Relaxed structures from a DFT study of interstitial Al in SiC (F-43m)

They can include metastable forms and reference structures, such as a clean host or a free molecule. Learned potentials proposed many of the starting structures, and made any amorphous part.

A periodic cell (AlC36Si36, charge +3), relaxed in r2SCAN:
73
Lattice="0 -4.3567 8.7134 8.7134 0 4.3567 -4.3567 8.7134 0" pbc="T T T"
C 1.11 1.077 1.067
C -1.086 3.26 1.071
Si 0.021 2.171 2.145
Si 2.184 0.01 2.188
Si -2.162 4.347 2.168
Si 2.166 4.336 2.168
Si 0.025 6.527 2.19
C -1.058 1.057 3.219
C 1.097 -1.093 3.252
C 3.277 1.079 3.259
C 1.087 3.248 3.258
C -1.085 5.434 3.26
C 3.239 5.414 3.281
C 1.101 7.616 3.266
Si 0.018 -0.014 4.339
Si 4.364 -0.009 4.347
Si 2.205 2.174 4.328
Si 0.03 4.369 4.324
Si -2.162 6.549 4.332
Si 8.7 0.011 4.369
Si 6.545 2.146 4.364
Si 4.357 4.338 4.353
Si 2.166 6.529 4.363
C 3.284 -1.103 5.434
C 1.135 1.058 5.414
C 5.452 1.071 5.439
C -1.078 3.257 5.429
C 3.27 3.258 5.431
C 1.09 5.429 5.448
C -3.273 5.467 5.412
C 3.282 7.602 5.43
C 5.431 5.421 5.463
Si 0.009 -2.186 6.533
Si 2.211 -0.025 6.525
Si 6.541 -0.024 6.504
Al -2.17 2.172 6.525
Si 0.202 2.166 6.519
Si 4.351 2.161 6.502
Si 2.205 4.359 6.519
Si -2.164 4.542 6.523
Si 0.025 6.546 6.523
Si 4.353 6.532 6.545
C 1.097 -1.092 7.608
C 5.468 -1.092 7.617
C -1.079 1.079 7.615
C 3.28 1.084 7.617
C -3.26 3.262 7.617
C 1.124 3.281 7.629
C 5.431 3.271 7.584
C 3.277 5.434 7.615
C -1.061 5.475 7.636
Si 6.545 2.164 8.509
Si 2.187 -2.163 8.718
Si 6.536 -2.207 8.69
Si 0.03 -0.028 8.723
Si 4.346 -0.031 8.68
Si 2.187 2.163 8.703
Si 0.013 4.356 8.712
Si 4.359 4.354 8.697
Si -2.169 2.175 8.896
C 5.447 -3.271 9.791
C 3.278 -1.086 9.804
C 7.647 -1.127 9.769
C 1.092 1.085 9.79
C 5.45 1.077 9.794
C -1.061 3.28 9.829
C 3.245 3.283 9.78
Si 4.348 -2.204 10.879
Si 6.539 -0.201 10.883
Si 4.171 2.169 10.887
Si 2.162 4.364 10.89
C 7.636 -3.282 11.966
C 5.435 -1.135 11.993

A periodic cell (AlC36Si36, charge +1), relaxed in r2SCAN:
73
Lattice="0 -4.3567 8.7134 8.7134 0 4.3567 -4.3567 8.7134 0" pbc="T T T"
C 1.081 1.074 1.073
C -1.086 3.283 1.056
Si 0.012 2.196 2.133
Si -2.172 4.376 2.134
Si 2.176 -0.007 2.156
Si 0.012 6.545 2.176
C 1.111 -1.121 3.22
C -1.095 1.088 3.231
C 1.084 3.26 3.248
C 3.212 1.048 3.284
C -1.088 5.435 3.257
C 3.282 5.435 3.253
C 1.091 7.622 3.271
Si 0.064 -0.036 4.223
Si 2.159 2.191 4.345
Si 0.014 4.345 4.329
Si -2.172 6.52 4.346
Si 2.18 6.531 4.34
Si 4.35 -0.011 4.356
Si 6.537 2.168 4.353
Si 4.352 4.353 4.352
C 3.245 -1.095 5.427
C 5.441 1.087 5.434
C 3.251 3.27 5.438
C -3.268 5.446 5.432
C 1.088 5.429 5.425
C 5.459 5.45 5.412
C 3.271 7.616 5.422
C 1.03 1.102 5.459
C -1.075 3.221 5.455
Al -1.269 0.899 5.95
Si 0.004 -2.177 6.532
Si 2.165 -0.014 6.526
Si 6.514 -0.021 6.485
Si 4.338 2.172 6.503
Si -2.193 4.35 6.534
Si 2.226 4.406 6.521
Si -0.019 6.519 6.491
Si 4.362 6.53 6.497
Si 0.197 2.383 6.658
C 5.428 -1.109 7.54
C 1.076 -1.084 7.608
C 3.26 1.081 7.606
C -3.256 3.262 7.622
C 5.419 3.302 7.57
C -1.089 5.433 7.609
C 3.285 5.475 7.605
C -0.899 1.282 7.73
C 1.216 3.386 7.69
Si 6.499 2.251 8.584
Si 2.149 -2.188 8.691
Si 6.478 -2.186 8.666
Si 4.338 -0.069 8.668
Si 0.034 0.034 8.715
Si -2.148 2.206 8.713
Si 2.224 2.185 8.743
Si 0.002 4.368 8.734
Si 4.35 4.375 8.704
C 5.454 1.103 9.749
C 5.443 -3.306 9.815
C 3.202 -1.112 9.787
C 7.644 -1.083 9.751
C 1.118 1.105 9.817
C -1.086 3.286 9.816
C 3.306 3.266 9.808
Si 5.879 -0.666 10.425
Si 4.261 -2.263 10.884
Si 2.176 0.003 10.881
Si 4.375 2.184 10.901
Si 2.183 4.337 10.888
C 7.622 -3.266 11.964
C 5.345 -1.194 12.045
Si 4.355 4.35 13.054

A periodic cell (AlC36Si36, charge +2, atomic moments summing to 0.2 μB), relaxed in r2SCAN:
73
Lattice="0 -4.3567 8.7134 8.7134 0 4.3567 -4.3567 8.7134 0" pbc="T T T"
C 1.108 1.078 1.068
C -1.085 3.258 1.073
Si 0.02 2.17 2.147
Si 2.184 0.01 2.185
Si -2.161 4.347 2.167
Si 2.166 4.337 2.168
Si 0.023 6.527 2.189
C 1.098 -1.093 3.25
C -1.058 1.055 3.219
C 3.277 1.078 3.26
C 1.087 3.248 3.259
C -1.085 5.434 3.259
C 3.24 5.413 3.281
C 1.101 7.617 3.266
Si 0.017 -0.015 4.338
Si 4.365 -0.008 4.347
Si 2.203 2.173 4.329
Si 0.027 4.369 4.326
Si -2.162 6.548 4.331
Si 8.702 0.011 4.367
Si 6.546 2.146 4.364
Si 4.358 4.339 4.353
Si 2.168 6.529 4.363
C 3.283 -1.102 5.434
C 1.132 1.057 5.413
C 5.453 1.07 5.44
C -1.078 3.259 5.428
C 3.27 3.257 5.431
C 1.089 5.43 5.447
C -3.274 5.467 5.409
C 3.281 7.603 5.43
C 5.431 5.419 5.464
Si 0.01 -2.187 6.532
Si 2.209 -0.023 6.525
Si 6.541 -0.025 6.507
Al -2.17 2.169 6.525
Si 0.197 2.167 6.521
Si 4.352 2.161 6.503
Si 2.204 4.36 6.518
Si -2.164 4.543 6.522
Si 0.024 6.545 6.522
Si 4.354 6.532 6.543
C 1.096 -1.092 7.608
C 5.465 -1.093 7.618
C -1.078 1.076 7.618
C 3.28 1.084 7.617
C -3.26 3.264 7.618
C 1.123 3.282 7.63
C 5.43 3.271 7.583
C 3.277 5.434 7.613
C -1.059 5.475 7.636
Si 6.544 2.163 8.51
Si 2.185 -2.165 8.717
Si 6.537 -2.207 8.691
Si 0.027 -0.027 8.723
Si 4.347 -0.028 8.684
Si 2.186 2.162 8.704
Si 0.013 4.359 8.712
Si 4.36 4.355 8.696
Si -2.168 2.174 8.896
C 5.448 -3.271 9.793
C 3.277 -1.087 9.805
C 7.649 -1.128 9.769
C 1.091 1.085 9.792
C 5.45 1.075 9.792
C -1.059 3.282 9.829
C 3.247 3.283 9.778
Si 4.348 -2.203 10.88
Si 6.54 -0.201 10.884
Si 4.176 2.169 10.887
Si 2.165 4.364 10.89
C 7.637 -3.281 11.966
C 5.434 -1.137 11.994

A periodic cell (AlC72Si72, charge +3), relaxed in r2SCAN:
145
Lattice="-8.7134 -6.535 6.535 -8.7134 -6.535 -6.535 8.7134 -6.535 6.535" pbc="T T T"
Si -8.731 -8.711 -4.33
Si -6.539 -6.516 -4.329
C -9.809 -9.807 -3.26
C -5.447 -9.801 -3.266
C -7.625 -7.625 -3.266
C -5.444 -5.439 -3.262
Si -13.054 -10.864 -2.181
Si -10.893 -8.713 -2.179
Si -6.535 -8.713 -2.178
Si -8.71 -6.534 -2.179
Si -4.36 -6.533 -2.178
C -9.797 -11.973 -1.084
C -14.14 -11.947 -1.069
C -11.976 -9.795 -1.085
C -7.625 -9.801 -1.091
C -3.262 -9.807 -1.097
C -9.809 -7.618 -1.097
C -5.446 -7.624 -1.091
C -3.274 -5.452 -1.084
Si -13.058 -13.055 0.014
Si -0.028 -13.042 0.027
Si -10.893 -10.889 -0.002
Si -6.539 -10.91 -0.028
Si -2.179 -10.889 -0.002
Si -8.732 -8.715 -0.028
Si -4.34 -8.71 -0.027
Si -6.533 -6.516 -0.027
Si -2.179 -6.536 -0.002
Si -4.359 -4.352 -0.005
Si -0.014 -4.371 0.014
Si -2.207 -2.175 0.017
C -9.797 -14.153 1.096
C -14.139 -14.139 1.123
C -11.978 -11.975 1.094
C -7.619 -11.977 1.091
C -3.264 -11.985 1.084
C 1.094 -11.984 1.086
C -9.801 -9.794 1.092
C -5.426 -9.822 1.055
C -1.083 -9.807 1.082
C -7.645 -7.604 1.056
C -3.27 -7.631 1.092
C 1.087 -7.631 1.096
C -1.093 -5.451 1.095
C -5.452 -5.448 1.09
C -3.274 -3.272 1.095
C 1.069 -3.287 1.121
C -1.087 -1.097 1.086
Si -6.535 -8.713 1.98
Si -4.329 -6.506 2.15
Si -13.053 -15.25 2.206
Si -10.892 -13.071 2.18
Si -6.539 -13.097 2.159
Si -2.179 -13.071 2.18
Si -13.075 -10.886 2.182
Si -8.742 -10.918 2.15
Si -4.343 -10.905 2.164
Si 0.002 -10.888 2.182
Si -10.92 -8.714 2.161
Si -2.151 -8.71 2.161
Si 2.178 -8.713 2.187
Si 0.004 -6.539 2.183
Si -2.179 -4.354 2.179
Si 2.181 -4.375 2.205
C -5.427 -12.012 3.246
C -3.234 -9.823 3.247
C -9.835 -7.602 3.248
C -9.808 -16.329 3.262
C -5.446 -16.334 3.267
C -11.975 -14.153 3.275
C -7.624 -14.16 3.268
C -3.262 -14.165 3.262
C -9.8 -11.977 3.276
C -1.083 -11.987 3.262
C -11.982 -9.8 3.268
C -7.626 -9.804 3.266
C 1.089 -9.803 3.267
C -5.444 -7.622 3.265
C -1.089 -7.624 3.269
C 3.267 -7.623 3.267
C 1.087 -5.452 3.274
C -3.27 -5.448 3.275
Si -8.73 -17.4 4.357
Si -10.892 -15.248 4.357
Si -6.536 -15.248 4.356
Si -8.731 -13.097 4.355
Si -4.341 -13.096 4.358
Si -6.536 -11.089 4.357
Si -10.92 -10.908 4.354
Si -2.15 -10.909 4.359
Si 2.178 -10.883 4.356
Si -8.911 -8.713 4.357
Al -6.535 -8.713 4.356
Si -4.16 -8.713 4.356
Si 0.006 -8.713 4.357
Si 4.35 -8.712 4.356
Si -2.152 -6.517 4.354
Si 2.178 -6.542 4.356
Si -6.535 -6.337 4.356
Si 0.002 -4.357 4.357
Si 4.353 -4.357 4.356
C -7.625 -16.335 5.444
C -5.446 -14.16 5.445
C -3.271 -11.977 5.437
C 1.087 -11.974 5.439
C -5.444 -9.804 5.447
C -1.089 -9.801 5.445
C 3.267 -9.802 5.446
C -7.626 -7.622 5.447
C 1.089 -7.623 5.446
C 5.445 -7.624 5.445
C 3.268 -5.451 5.439
C -9.809 -14.166 5.451
C -7.644 -12.014 5.467
C -9.835 -9.822 5.466
C -3.236 -7.603 5.466
Si -8.711 -15.249 6.536
Si -4.36 -15.248 6.536
Si -2.179 -13.071 6.533
Si 0.005 -10.886 6.531
Si 2.178 -8.712 6.526
Si 0.002 -6.538 6.531
Si 4.352 -6.538 6.53
Si -6.539 -17.398 6.554
Si -6.532 -13.098 6.555
Si -4.329 -10.919 6.563
Si -2.152 -8.714 6.552
Si -6.535 -8.713 6.733
C -5.445 -16.331 7.63
C -3.274 -14.153 7.617
C -5.452 -11.978 7.622
C -1.093 -11.975 7.618
C -3.27 -9.794 7.621
C 1.087 -9.794 7.617
C 3.269 -7.63 7.617
Si -4.359 -13.073 8.717
Si -0.014 -13.055 8.698
Si -2.178 -10.889 8.715
Si 2.182 -10.863 8.693
Si 0.003 -8.712 8.712
Si 4.353 -8.713 8.712
C -3.274 -11.973 9.797
C 1.07 -11.947 9.781
Si -2.207 -13.051 10.894
C -1.087 -11.983 11.973

A periodic cell (AlC72Si72, charge +2, atomic moments summing to 0.2 μB), relaxed in r2SCAN:
145
Lattice="-8.7134 -6.535 6.535 -8.7134 -6.535 -6.535 8.7134 -6.535 6.535" pbc="T T T"
Si -8.73 -8.711 -4.333
Si -6.539 -6.517 -4.332
C -9.808 -9.807 -3.262
C -7.624 -7.625 -3.267
C -5.445 -5.439 -3.263
Si -13.054 -10.865 -2.182
Si -10.891 -8.713 -2.179
Si -6.536 -8.713 -2.179
Si -8.71 -6.534 -2.179
Si -4.361 -6.534 -2.178
C -9.797 -11.973 -1.086
C -14.139 -11.945 -1.07
C -11.975 -9.794 -1.086
C -7.625 -9.802 -1.092
C -3.264 -9.807 -1.096
C -9.807 -7.619 -1.097
C -5.447 -7.624 -1.091
C -3.275 -5.453 -1.085
Si -13.059 -13.055 0.012
Si -0.026 -13.044 0.024
Si -10.892 -10.889 -0.002
Si -6.539 -10.909 -0.025
Si -2.18 -10.889 -0.002
Si -8.73 -8.716 -0.025
Si -4.342 -8.711 -0.025
Si 0.002 -8.714 0
Si -6.533 -6.517 -0.024
Si -2.18 -6.536 -0.002
Si -4.359 -4.353 -0.004
Si -0.013 -4.37 0.011
Si -2.204 -2.175 0.015
C -9.798 -14.154 1.094
C -14.139 -14.138 1.121
C -11.978 -11.975 1.093
C -7.62 -11.978 1.091
C -3.264 -11.985 1.084
C 1.094 -11.983 1.086
C -9.802 -9.794 1.091
C -5.426 -9.824 1.056
C -1.084 -9.807 1.083
C -7.645 -7.604 1.058
C -3.271 -7.631 1.092
C 1.087 -7.631 1.095
C -1.093 -5.451 1.093
C -5.452 -5.447 1.09
C -3.274 -3.272 1.094
C 1.068 -3.288 1.119
C -1.088 -1.096 1.086
Si -6.535 -8.714 1.983
Si -13.055 -15.25 2.203
Si -10.893 -13.071 2.179
Si -6.539 -13.095 2.16
Si -2.179 -13.071 2.18
Si -13.074 -10.887 2.181
Si -8.74 -10.916 2.153
Si -4.344 -10.905 2.166
Si 0.002 -10.889 2.181
Si -10.916 -8.714 2.163
Si -2.154 -8.711 2.162
Si 2.178 -8.713 2.185
Si -4.332 -6.508 2.153
Si 0.003 -6.539 2.181
Si -2.178 -4.354 2.178
Si 2.18 -4.374 2.202
C -5.427 -12.013 3.246
C -3.234 -9.824 3.247
C -9.835 -7.602 3.248
C -9.809 -16.329 3.263
C -5.446 -16.334 3.267
C -11.977 -14.154 3.274
C -7.625 -14.161 3.267
C -3.262 -14.166 3.262
C -9.802 -11.979 3.274
C -1.083 -11.988 3.263
C -11.982 -9.801 3.267
C -7.627 -9.806 3.265
C 1.089 -9.803 3.267
C -5.444 -7.621 3.264
C -1.089 -7.625 3.268
C 3.267 -7.623 3.267
C 1.087 -5.452 3.272
C -3.269 -5.446 3.273
C 3.266 -3.267 3.268
Si -8.73 -17.402 4.357
Si -10.893 -15.248 4.356
Si -6.536 -15.248 4.356
Si -8.731 -13.095 4.354
Si -4.341 -13.094 4.358
Si -6.536 -11.088 4.357
Si -10.918 -10.908 4.353
Si -2.153 -10.909 4.359
Si 2.178 -10.884 4.357
Si -8.909 -8.713 4.357
Al -6.535 -8.713 4.356
Si -4.162 -8.714 4.355
Si 0.005 -8.713 4.356
Si 4.351 -8.712 4.356
Si -2.154 -6.517 4.353
Si 2.177 -6.542 4.356
Si -6.534 -6.337 4.356
Si 0.002 -4.357 4.356
Si 4.352 -4.357 4.355
C -7.625 -16.335 5.444
C -5.445 -14.161 5.445
C -3.269 -11.979 5.439
C 1.087 -11.974 5.44
C -5.443 -9.806 5.447
C -1.089 -9.801 5.445
C 3.267 -9.802 5.446
C -7.627 -7.621 5.447
C 1.088 -7.623 5.445
C 5.444 -7.624 5.445
C 3.268 -5.452 5.439
C -9.81 -14.166 5.45
C -7.645 -12.016 5.466
C -9.837 -9.824 5.466
C -3.236 -7.602 5.465
Si -4.359 -15.247 6.535
Si -2.178 -13.071 6.534
Si 0.003 -10.887 6.532
Si -2.155 -8.714 6.55
Si 2.177 -8.712 6.527
Si 0.001 -6.537 6.531
Si 4.352 -6.538 6.531
Si -6.539 -17.401 6.552
Si -6.532 -13.096 6.552
Si -4.331 -10.917 6.56
Si -6.535 -8.713 6.729
C -5.444 -16.33 7.629
C -3.273 -14.154 7.618
C -5.451 -11.979 7.621
C -1.093 -11.975 7.619
C -3.27 -9.794 7.621
C 1.087 -9.795 7.617
C 3.269 -7.63 7.617
Si -4.359 -13.073 8.717
Si -0.013 -13.056 8.701
Si -2.179 -10.889 8.714
Si 2.181 -10.865 8.695
Si 0.001 -8.711 8.712
Si 4.354 -8.713 8.712
C -3.275 -11.973 9.797
C 1.07 -11.947 9.78
Si -2.205 -13.052 10.894
C -1.088 -11.981 11.974

A periodic cell (AlC36Si36, charge +3), relaxed in HSE06:
73
Lattice="0 -4.3567 8.7134 8.7134 0 4.3567 -4.3567 8.7134 0" pbc="T T T"
C 1.106 1.078 1.068
C -1.086 3.259 1.074
Si 0.021 2.17 2.149
Si 2.184 0.009 2.184
Si -2.163 4.348 2.168
Si 2.166 4.335 2.167
Si 0.025 6.527 2.192
C -1.063 1.061 3.224
C 1.098 -1.092 3.252
C 3.276 1.077 3.258
C 1.088 3.249 3.26
C -1.084 5.432 3.261
C 3.24 5.417 3.275
C 1.103 7.617 3.265
Si 0.017 -0.015 4.338
Si 4.366 -0.008 4.347
Si 2.205 2.17 4.329
Si 0.031 4.369 4.327
Si -2.161 6.55 4.332
Si 8.701 0.011 4.367
Si 6.542 2.149 4.362
Si 4.357 4.341 4.352
Si 2.17 6.531 4.362
C 3.284 -1.101 5.434
C 1.13 1.061 5.417
C 5.454 1.072 5.441
C -1.081 3.255 5.433
C 3.271 3.258 5.428
C 1.093 5.431 5.446
C -3.269 5.465 5.413
C 3.281 7.607 5.431
C 5.435 5.424 5.462
Si 0.01 -2.188 6.531
Si 2.209 -0.026 6.524
Si 6.54 -0.025 6.509
Al -2.171 2.169 6.524
Si 0.199 2.169 6.521
Si 4.35 2.162 6.502
Si 2.208 4.361 6.518
Si -2.163 4.54 6.524
Si 0.026 6.545 6.52
Si 4.353 6.533 6.544
C 1.094 -1.092 7.61
C 5.465 -1.094 7.621
C -1.082 1.081 7.613
C 3.279 1.082 7.617
C -3.256 3.26 7.614
C 1.126 3.278 7.626
C 5.433 3.269 7.584
C 3.279 5.435 7.615
C -1.059 5.472 7.633
Si 6.542 2.165 8.513
Si 2.185 -2.168 8.714
Si 6.54 -2.207 8.692
Si 0.027 -0.028 8.724
Si 4.343 -0.031 8.683
Si 2.187 2.162 8.704
Si 0.015 4.356 8.712
Si 4.36 4.354 8.697
Si -2.169 2.175 8.894
C 5.449 -3.272 9.791
C 3.275 -1.09 9.802
C 7.646 -1.124 9.775
C 1.09 1.084 9.79
C 5.452 1.079 9.795
C -1.061 3.277 9.826
C 3.248 3.278 9.78
Si 4.347 -2.206 10.878
Si 6.537 -0.198 10.884
Si 4.175 2.171 10.888
Si 2.167 4.363 10.889
C 7.636 -3.279 11.968
C 5.433 -1.133 11.989

A periodic cell (AlC36Si36, charge +2, net moment 1 μB), relaxed in HSE06:
73
Lattice="0 -4.3567 8.7134 8.7134 0 4.3567 -4.3567 8.7134 0" pbc="T T T"
Si -0.009 0.01 0.01
C 1.107 1.079 1.069
C -1.084 3.259 1.074
Si 2.184 0.01 2.186
Si 0.02 2.17 2.15
Si -2.162 4.349 2.168
Si 2.167 4.337 2.168
Si 0.024 6.528 2.189
C -1.062 1.057 3.222
C 1.097 -1.091 3.252
C 3.276 1.079 3.259
C 1.088 3.25 3.26
C -1.083 5.435 3.259
C 3.242 5.417 3.278
C 1.102 7.617 3.265
Si 0.015 -0.014 4.34
Si 4.365 -0.008 4.347
Si 2.203 2.172 4.33
Si 0.027 4.369 4.328
Si -2.163 6.548 4.331
Si 6.545 2.147 4.364
Si 4.36 4.341 4.353
Si 2.17 6.53 4.362
C 3.283 -1.102 5.434
C 1.13 1.06 5.416
C 5.454 1.07 5.44
C -1.082 3.256 5.431
C 3.272 3.258 5.429
C 1.091 5.429 5.445
C -3.272 5.466 5.411
C 3.282 7.605 5.43
C 5.435 5.423 5.464
Si 0.009 -2.188 6.531
Si 2.207 -0.024 6.524
Si 6.54 -0.025 6.508
Al -2.171 2.169 6.523
Si 0.195 2.167 6.52
Si 4.352 2.161 6.504
Si 2.206 4.36 6.518
Si -2.165 4.542 6.522
Si 0.024 6.543 6.521
Si 4.354 6.532 6.544
C 1.094 -1.092 7.61
C 5.464 -1.095 7.618
C -1.082 1.08 7.614
C 3.28 1.082 7.616
C -3.256 3.26 7.614
C 1.123 3.278 7.626
C 5.433 3.27 7.584
C 3.278 5.434 7.613
C -1.061 5.474 7.634
Si 6.543 2.163 8.512
Si 2.185 -2.167 8.716
Si 6.538 -2.208 8.691
Si 0.025 -0.025 8.722
Si 4.347 -0.028 8.684
Si 2.186 2.162 8.703
Si 0.013 4.357 8.71
Si 4.361 4.355 8.696
Si -2.167 2.174 8.895
C 5.447 -3.272 9.792
C 3.276 -1.088 9.803
C 7.645 -1.127 9.772
C 1.091 1.084 9.791
C 5.453 1.078 9.794
C -1.061 3.28 9.827
C 3.249 3.279 9.779
Si 4.348 -2.204 10.88
Si 6.539 -0.199 10.884
Si 4.178 2.169 10.887
Si 2.166 4.364 10.888
C 7.637 -3.282 11.968
C 5.436 -1.135 11.992

A periodic cell (AlC36Si36, charge +1), relaxed in HSE06:
73
Lattice="0 -4.3567 8.7134 8.7134 0 4.3567 -4.3567 8.7134 0" pbc="T T T"
Si -0.007 0.009 0.009
C 1.106 1.079 1.07
C -1.083 3.258 1.074
Si 2.183 0.01 2.184
Si 0.02 2.17 2.15
Si -2.161 4.348 2.168
Si 2.167 4.338 2.168
Si 0.023 6.528 2.187
C -1.06 1.056 3.221
C 1.097 -1.092 3.251
C 3.276 1.079 3.26
C 1.088 3.249 3.259
C -1.082 5.435 3.259
C 3.243 5.415 3.278
C 1.101 7.616 3.266
Si 0.014 -0.013 4.34
Si 4.365 -0.007 4.347
Si 2.203 2.173 4.33
Si 0.024 4.367 4.328
Si -2.163 6.547 4.33
Si 6.546 2.148 4.363
Si 4.362 4.342 4.353
Si 2.171 6.529 4.362
C 3.282 -1.102 5.434
C 1.129 1.06 5.415
C 5.454 1.07 5.439
C -1.082 3.258 5.428
C 3.273 3.258 5.43
C 1.09 5.429 5.445
C -3.273 5.467 5.409
C 3.281 7.604 5.431
C 5.435 5.421 5.465
Si 0.008 -2.189 6.531
Si 2.206 -0.022 6.525
Si 6.54 -0.024 6.509
Al -2.169 2.171 6.524
Si 0.192 2.164 6.523
Si 4.354 2.162 6.505
Si 2.204 4.361 6.517
Si -2.166 4.543 6.521
Si 0.023 6.542 6.522
Si 4.355 6.531 6.542
C 1.095 -1.093 7.608
C 5.463 -1.095 7.618
C -1.08 1.079 7.617
C 3.281 1.083 7.616
C -3.257 3.262 7.615
C 1.121 3.28 7.627
C 5.433 3.271 7.584
C 3.277 5.434 7.612
C -1.061 5.474 7.633
Si 6.542 2.162 8.512
Si 2.185 -2.168 8.716
Si 6.537 -2.208 8.692
Si 0.025 -0.024 8.72
Si 4.349 -0.025 8.686
Si 2.185 2.162 8.703
Si 0.01 4.359 8.71
Si 4.361 4.356 8.697
Si -2.167 2.172 8.894
C 5.447 -3.273 9.793
C 3.276 -1.088 9.803
C 7.646 -1.127 9.771
C 1.09 1.084 9.792
C 5.453 1.077 9.794
C -1.061 3.28 9.827
C 3.249 3.279 9.778
Si 4.348 -2.203 10.88
Si 6.54 -0.196 10.885
Si 4.181 2.168 10.887
Si 2.167 4.363 10.889
C 7.637 -3.283 11.968
C 5.436 -1.135 11.992

A periodic cell (AlC36Si36, charge +1), relaxed in HSE06:
73
Lattice="0 -4.3567 8.7134 8.7134 0 4.3567 -4.3567 8.7134 0" pbc="T T T"
C 1.079 1.073 1.072
C -1.085 3.283 1.055
Si 0.009 2.193 2.134
Si -2.169 4.377 2.133
Si 2.174 -0.009 2.155
Si 0.013 6.543 2.177
C 1.113 -1.128 3.219
C -1.096 1.086 3.238
C 1.083 3.26 3.246
C 3.285 5.435 3.25
C 3.201 1.039 3.297
C -1.085 5.433 3.258
C 1.092 7.623 3.27
Si 0.067 -0.04 4.221
Si 2.151 2.189 4.349
Si 0.014 4.341 4.332
Si -2.169 6.518 4.346
Si 2.18 6.53 4.337
Si 4.35 -0.014 4.359
Si 6.536 2.164 4.356
Si 4.349 4.352 4.353
C 3.243 -1.096 5.43
C 5.441 1.084 5.437
C 3.247 3.269 5.434
C -3.266 5.447 5.433
C 1.087 5.431 5.422
C 5.464 5.449 5.405
C 3.27 7.617 5.419
C 1.019 1.103 5.461
C -1.074 3.216 5.456
Al -1.27 0.901 5.955
Si 0.003 -2.174 6.529
Si 2.16 -0.011 6.524
Si 6.515 -0.023 6.489
Si 4.336 2.172 6.501
Si -2.188 4.35 6.533
Si 2.23 4.412 6.518
Si -0.017 6.52 6.492
Si 4.365 6.529 6.489
Si 0.207 2.395 6.662
C 5.427 -1.109 7.544
C 1.075 -1.085 7.608
C 3.252 1.088 7.599
C -3.255 3.263 7.621
C 5.417 3.306 7.565
C -1.087 5.433 7.611
C 3.295 5.474 7.601
C -0.89 1.291 7.729
C 1.225 3.397 7.694
Si 6.496 2.255 8.58
Si 2.15 -2.188 8.691
Si 6.481 -2.191 8.662
Si 4.332 -0.065 8.661
Si 0.036 0.034 8.715
Si -2.144 2.211 8.713
Si 2.225 2.186 8.745
Si 0.004 4.372 8.738
Si 4.352 4.376 8.705
C 5.459 1.101 9.746
C 5.443 -3.299 9.818
C 3.207 -1.114 9.786
C 7.638 -1.077 9.752
C 1.12 1.104 9.819
C -1.082 3.287 9.818
C 3.307 3.268 9.809
Si 5.873 -0.666 10.432
Si 4.245 -2.277 10.889
Si 2.179 0 10.88
Si 4.379 2.184 10.897
Si 2.182 4.339 10.887
C 7.621 -3.263 11.961
C 5.336 -1.204 12.047
Si 4.354 4.351 13.05

A periodic cell (AlC36Si36, charge +3), relaxed in DD-RSH-CAM:
73
Lattice="0 -4.3567 8.7134 8.7134 0 4.3567 -4.3567 8.7134 0" pbc="T T T"
C 1.106 1.078 1.068
C -1.087 3.259 1.074
Si 0.021 2.171 2.149
Si 2.184 0.008 2.185
Si -2.163 4.349 2.168
Si 2.166 4.335 2.167
Si 0.025 6.527 2.192
C -1.063 1.061 3.223
C 1.097 -1.092 3.253
C 3.276 1.077 3.258
C 1.088 3.249 3.26
C -1.084 5.433 3.262
C 3.239 5.417 3.275
C 1.102 7.617 3.265
Si 0.017 -0.015 4.339
Si 4.366 -0.008 4.347
Si 2.205 2.171 4.329
Si 0.031 4.369 4.328
Si -2.161 6.55 4.332
Si 8.701 0.011 4.367
Si 6.542 2.149 4.362
Si 4.358 4.342 4.351
Si 2.17 6.531 4.362
C 3.284 -1.101 5.434
C 1.131 1.061 5.417
C 5.454 1.072 5.44
C -1.081 3.255 5.432
C 3.271 3.259 5.428
C 1.093 5.431 5.446
C -3.269 5.465 5.413
C 3.281 7.607 5.431
C 5.434 5.424 5.462
Si 0.009 -2.188 6.531
Si 2.209 -0.025 6.524
Si 6.54 -0.025 6.509
Al -2.171 2.169 6.524
Si 0.198 2.169 6.521
Si 4.351 2.162 6.501
Si 2.208 4.361 6.518
Si -2.163 4.539 6.524
Si 0.025 6.545 6.52
Si 4.354 6.533 6.544
C 1.094 -1.092 7.609
C 5.465 -1.094 7.621
C -1.082 1.08 7.613
C 3.28 1.082 7.616
C -3.257 3.26 7.614
C 1.127 3.278 7.626
C 5.433 3.269 7.584
C 3.279 5.435 7.615
C -1.059 5.473 7.633
Si 6.542 2.166 8.514
Si 2.185 -2.168 8.714
Si 6.54 -2.207 8.692
Si 0.026 -0.028 8.724
Si 4.343 -0.031 8.683
Si 2.187 2.162 8.704
Si 0.014 4.355 8.711
Si 4.36 4.354 8.698
Si -2.169 2.175 8.893
C 5.448 -3.273 9.791
C 3.275 -1.091 9.802
C 7.645 -1.125 9.775
C 1.09 1.084 9.79
C 5.452 1.079 9.794
C -1.061 3.277 9.827
C 3.248 3.278 9.779
Si 4.347 -2.207 10.878
Si 6.537 -0.197 10.884
Si 4.175 2.171 10.887
Si 2.166 4.362 10.889
C 7.635 -3.28 11.968
C 5.433 -1.133 11.989
